Relaxed structures: Mo4S5Se3

In Mo4S5Se3, one Mo atom in 12 (site 1 of 4) was replaced by In, W or Bi. All runs used one cell of 36 atoms, in which the atoms and the lattice relaxed.

In substituting for Mo (site 1 of 4) in Mo4S5Se3 (P3m1), 1 in 12, spin-polarized, relaxed in PBE+D3(BJ) (VASP):
{"group": "P31m", "cell": {"a": 5.591, "c": 24.626}, "sites": [["In", "1a", 0, 0, 0.8902], ["Mo", "1a", 0, 0, 0.3677], ["Mo", "2b", "1/3", "2/3", 0.3677], ["Mo", "2b", "1/3", "2/3", 0.8826], ["Mo", "3c", 0, 0.3331, 0.1271], ["Mo", "3c", 0, 0.3333, 0.6186], ["S", "1a", 0, 0, 0.0643], ["S", "1a", 0, 0, 0.1895], ["S", "1a", 0, 0, 0.5567], ["S", "2b", "1/3", "2/3", 0.0648], ["S", "2b", "1/3", "2/3", 0.1896], ["S", "2b", "1/3", "2/3", 0.5567], ["S", "3c", 0, "1/3", 0.306], ["S", "3c", 0, 0.3756, 0.949], ["Se", "1a", 0, 0, 0.6881], ["Se", "2b", "1/3", "2/3", 0.6879], ["Se", "3c", 0, 0.3333, 0.4371], ["Se", "3c", 0, 0.3556, 0.8106]]}

W substituting for Mo (site 1 of 4) in Mo4S5Se3 (P3m1), 1 in 12, relaxed in PBE+D3(BJ) (VASP):
{"group": "P31m", "cell": {"a": 5.536, "c": 24.651}, "sites": [["Mo", "1a", 0, 0, 0.3686], ["Mo", "2b", "1/3", "2/3", 0.3686], ["Mo", "2b", "1/3", "2/3", 0.8826], ["Mo", "3c", 0, 0.3333, 0.6205], ["Mo", "3c", 0, 0.3333, 0.1257], ["S", "1a", 0, 0, 0.0629], ["S", "1a", 0, 0, 0.1886], ["S", "1a", 0, 0, 0.5581], ["S", "2b", "1/3", "2/3", 0.0629], ["S", "2b", "1/3", "2/3", 0.1886], ["S", "2b", "1/3", "2/3", 0.5581], ["S", "3c", 0, 0.3331, 0.9452], ["S", "3c", 0, 0.3333, 0.3063], ["Se", "1a", 0, 0, 0.6901], ["Se", "2b", "1/3", "2/3", 0.6901], ["Se", "3c", 0, 0.3333, 0.4383], ["Se", "3c", 0, 0.3336, 0.813], ["W", "1a", 0, 0, 0.883]]}

Bi substituting for Mo (site 1 of 4) in Mo4S5Se3 (P3m1), 1 in 12, spin-polarized, relaxed in PBE+D3(BJ) (VASP):
{"group": "P31m", "cell": {"a": 5.636, "c": 24.525}, "sites": [["Bi", "1a", 0, 0, 0.1123], ["Mo", "1a", 0, 0, 0.6322], ["Mo", "2b", "1/3", "2/3", 0.117], ["Mo", "2b", "1/3", "2/3", 0.6322], ["Mo", "3c", 0, 0.333, 0.8732], ["Mo", "3c", 0, 0.3331, 0.381], ["S", "1a", 0, 0, 0.4428], ["S", "1a", 0, 0, 0.8108], ["S", "1a", 0, 0, 0.9361], ["S", "2b", "1/3", "2/3", 0.4428], ["S", "2b", "1/3", "2/3", 0.8108], ["S", "2b", "1/3", "2/3", 0.9353], ["S", "3c", 0, 0.3333, 0.6938], ["S", "3c", 0, 0.3903, 0.0504], ["Se", "1a", 0, 0, 0.3114], ["Se", "2b", "1/3", "2/3", 0.312], ["Se", "3c", 0, 0.3333, 0.5629], ["Se", "3c", 0, 0.3719, 0.1901]]}
